Relaxed structures: As4S3Te3

In a sheet of As4S3Te3, one Te atom in 6 (6-fold site) was replaced by P, Se or Bi. All runs used one cell of 20 atoms, in which the atoms and the in-plane lattice relaxed.

A sheet of As4S3Te3, relaxed in PBEsol (VASP):
20
Lattice="0 -7.5521 0 6.6857 3.776 0 0 0 19.7865" pbc="T T F"
Te 4.417 -3.776 6.488
Te 4.417 0 6.488
Te 1.233 -5.664 6.823
Te 1.233 -1.888 6.823
As 5.567 -1.888 8.086
As 5.567 1.888 8.086
As 2.264 -3.776 8.608
As 2.264 0 8.608
Te 6.657 -3.776 10.107
Te 6.657 0 10.107
S 3.205 -5.664 10.293
S 3.205 -1.888 10.293
As 1.355 -5.664 11.79
As 1.355 -1.888 11.79
As 4.376 -3.776 12.101
As 4.376 0 12.101
S 2.321 -3.776 13.218
S 5.377 -1.888 13.227
S 2.321 0 13.218
S 5.377 1.888 13.227

P substituting for Te (6-fold site) in a sheet of As4S3Te3, 1 in 6, relaxed in PBEsol (VASP):
20
Lattice="0 -7.661 0 6.5324 3.8305 0 0 0 19.7865" pbc="T T F"
Te 4.462 0 6.563
Te 4.374 -3.831 6.793
Te 1.15 -5.674 6.861
Te 1.15 -1.987 6.861
As 2.235 0 8.292
As 5.414 -1.897 8.392
As 5.414 1.897 8.392
As 2.138 -3.831 8.813
Te 0.05 0 10.094
S 3.287 -5.586 10.196
P 0.084 -3.831 10.189
S 3.287 -2.076 10.196
As 4.081 -3.831 11.659
As 0.909 -5.521 11.822
As 0.909 -2.14 11.822
As 4.304 0 12.009
S 2.124 -3.831 13.132
S 5.486 -1.747 13.096
S 5.486 1.747 13.096
S 2.449 0 13.202

Se substituting for Te (6-fold site) in a sheet of As4S3Te3, 1 in 6, relaxed in PBEsol (VASP):
20
Lattice="0 -7.5015 0 6.6422 3.7508 0 0 0 19.7865" pbc="T T F"
Te 4.368 0 6.492
Te 4.357 -3.751 6.715
Te 1.151 -5.597 6.821
Te 1.151 -1.905 6.821
As 5.521 -1.832 8.229
As 5.521 1.832 8.229
As 2.231 0 8.464
As 2.21 -3.751 8.714
Te 6.611 -3.751 10.086
Se 0.064 -3.751 10.163
S 3.206 -5.581 10.25
S 3.206 -1.921 10.25
As 1.333 -5.581 11.762
As 1.333 -1.92 11.762
As 4.366 -3.751 12.031
As 4.417 0 12.006
S 2.329 0 13.113
S 2.295 -3.751 13.203
S 5.377 -1.845 13.184
S 5.377 1.845 13.184

Bi substituting for Te (6-fold site) in a sheet of As4S3Te3, 1 in 6, spin-polarized, relaxed in PBEsol (VASP):
20
Lattice="0 -7.3936 0 6.3984 3.6968 0 0 0 19.7865" pbc="T T F"
Te 4.525 -3.697 5.707
Te 4.422 0 5.812
Te 1.378 -5.549 6.842
Te 1.378 -1.844 6.842
As 5.212 -1.866 7.529
As 5.212 1.866 7.529
As 2.202 -3.697 8.707
As 2.203 0 8.805
Te 6.224 -3.697 9.952
Bi 6.145 0 9.959
S 3.084 -5.567 10.558
S 3.084 -1.827 10.558
As 1.208 -5.488 11.953
As 1.208 -1.906 11.953
As 4.241 -3.697 12.377
As 4.144 0 12.395
S 2.085 -3.697 13.396
S 2.117 0 13.464
S 5.156 -1.888 13.571
S 5.156 1.888 13.571
